Relaxed structures: YSc2N3

The amount of Se in YSc2N3 was varied, by putting it in place of one N atom (next to 6 Sc) in cells of 24 and 12 atoms. In each cell the atoms and the lattice relaxed.

YSc2N3 (P4/mmm), relaxed in r2SCAN (VASP):
{"group": "P4/mmm", "cell": {"a": 3.299, "c": 13.922}, "sites": [["N", "1b", 0, 0, 0.5], ["N", "1c", 0.5, 0.5, 0], ["N", "2g", 0, 0, 0.1696], ["N", "2h", 0.5, 0.5, 0.3423], ["Sc", "1a", 0, 0, 0], ["Sc", "1d", 0.5, 0.5, 0.5], ["Sc", "2g", 0, 0, 0.3414], ["Y", "2h", 0.5, 0.5, 0.1703]]}

Se substituting for N (next to 6 Sc) in YSc2N3 (P4/mmm), 8.33% Se, relaxed in r2SCAN (VASP):
{"group": "I4/mmm", "cell": {"a": 4.767, "c": 28.152}, "sites": [["N", "2b", 0, 0, 0.5], ["N", "4d", 0, 0.5, 0.25], ["N", "4e", 0, 0, 0.1659], ["N", "4e", 0, 0, 0.3322], ["N", "8g", 0, 0.5, 0.0812], ["Sc", "4c", 0, 0.5, 0], ["Sc", "4e", 0, 0, 0.09], ["Sc", "4e", 0, 0, 0.2513], ["Sc", "4e", 0, 0, 0.42], ["Se", "2a", 0, 0, 0], ["Y", "8g", 0, 0.5, 0.1669]]}

Se substituting for N (next to 6 Sc) in YSc2N3 (P4/mmm), 8.33% Se, relaxed in LDA (Quantum ESPRESSO):
{"group": "I4/mmm", "cell": {"a": 4.681, "c": 27.669}, "sites": [["N", "2b", 0, 0, 0.5], ["N", "4d", 0, 0.5, 0.25], ["N", "4e", 0, 0, 0.166], ["N", "4e", 0, 0, 0.3328], ["N", "8g", 0, 0.5, 0.0809], ["Sc", "4c", 0, 0.5, 0], ["Sc", "4e", 0, 0, 0.0897], ["Sc", "4e", 0, 0, 0.251], ["Sc", "4e", 0, 0, 0.4196], ["Se", "2a", 0, 0, 0], ["Y", "8g", 0, 0.5, 0.1667]]}

Se substituting for N (next to 6 Sc) in YSc2N3 (P4/mmm), 16.7% Se, relaxed in r2SCAN (VASP):
12
Lattice="3.4091 0 -0.0293 0 3.4022 0 -0.1185 0 14.9258" pbc="T T T"
N 0.042 0.005 2.295
Y 1.759 1.706 2.287
Sc 0.155 0.005 4.545
N 1.539 1.706 4.6
Se 3.234 0.005 7.334
Sc 1.537 1.706 8.074
N 1.56 1.706 10.141
Sc 3.266 0.005 10.335
N 3.287 0.005 12.483
Y 1.581 1.706 12.574
Sc -0.089 0.005 14.919
N 1.582 1.706 14.876

Se substituting for N (next to 6 Sc) in YSc2N3 (P4/mmm), 16.7% Se, relaxed in LDA (Quantum ESPRESSO):
12
Lattice="3.3498 0 -0.0343 0 3.3458 0 -0.1415 0 14.5475" pbc="T T T"
N 0.052 0.005 2.275
Y 1.738 1.678 2.253
Sc 0.15 0.005 4.468
N 1.534 1.678 4.547
Se 3.143 0.005 7.127
Sc 1.476 1.678 7.809
N 1.505 1.678 9.849
Sc 3.181 0.005 10.025
N 3.205 0.005 12.147
Y 1.529 1.678 12.234
Sc -0.108 0.005 14.54
N 1.534 1.678 14.507
